Trigonal HfZrV2N4 from first principles

HfZrV2N4 was modelled from HfZrTi2N4 (P3m1; itself made from HfN by substitution) by replacing Ti by Ru, then replacing Ru by V.

Method
VASP relaxed the cell in rev-vdW-DF2, with PBE PAW potentials (N, V_sv, Zr_sv, Hf_pv), a 520 eV cutoff, Gaussian smearing of 0.1 eV. That geometry also served for r2SCAN+D3(BJ) (VASP) and mBEEF (VASP).

Computing times, on virtual CPUs of a shared Intel Xeon server
Method | k-points | One run
rev-vdW-DF2 (VASP) | 14×14×3 | not given
r2SCAN+D3(BJ) (VASP) | 14×14×3 | not given
mBEEF (VASP) | 14×14×3 | not given
PBEsol+DMFT (w2dynamics) | 16×16×4 | 16 min on 8 CPUs
One run is the wall time to compute the 8-atom cell from scratch, at fixed geometry with those k-points, plus any analysis of its bands, orbitals and charges, which differs between methods. DMFT's k-points and times are for primitive cells, which can have fewer atoms, and one run covers its bands and all the iterations of its loop.

A machine-learned potential finds that this structure, once disturbed, distorts and gains at least 339 meV per atom. mBEEF is a meta-GGA that was fitted to molecules, solids and adsorption together. The density of states is a broadened average over interpolated bands, and can be 20% or more from the value at the Fermi level itself. The spins were started parallel, and another order may lie lower.

Properties
Property | rev-vdW-DF2 | r2SCAN+D3(BJ) | mBEEF
Formation energy (eV/atom) | −1.072 | n/a | n/a
Spin moment per atom (μB) | 0.10 | 0.20 | 0.20
Volume per atom (Å³) | 12.65 | n/a | n/a
Density of states at E_F (states/eV per atom) | 0.56 | 0.39 | 0.37

It has no band gap in rev-vdW-DF2, and the states at the Fermi level are mainly V d. Dynamical mean-field theory (PBEsol+DMFT in w2dynamics; U = 5.8 eV and J = 0.64 eV on V d; a static U of 6 eV on N p) describes the paramagnet at 600 K. Such results depend on U and J, and some true Mott insulators stay metals. The paramagnet is a metal whose quasiparticles are damped, so its mass enhancement is rough. It has a mass enhancement of 1.9 and unscreened d moments of up to 1.1 μB. These are doubtful, since the loop parted the V sites' d counts by 0.4 electrons, which may be an artefact of its fixed density.

Structure
The crystal is trigonal (P3m1). Its primitive cell in POSCAR format:
HfZrV2N4
1.0
3.126 0 0
-1.563 2.7072 0
0 0 11.9607
N V Zr Hf
4 2 1 1
Direct
0 0 0.9791
0 0 0.1965
0 0 0.4423
0 0 0.7454
0.6667 0.3333 0.4768
0.3333 0.6667 0.673
0.6667 0.3333 0.8704
0.3333 0.6667 0.1165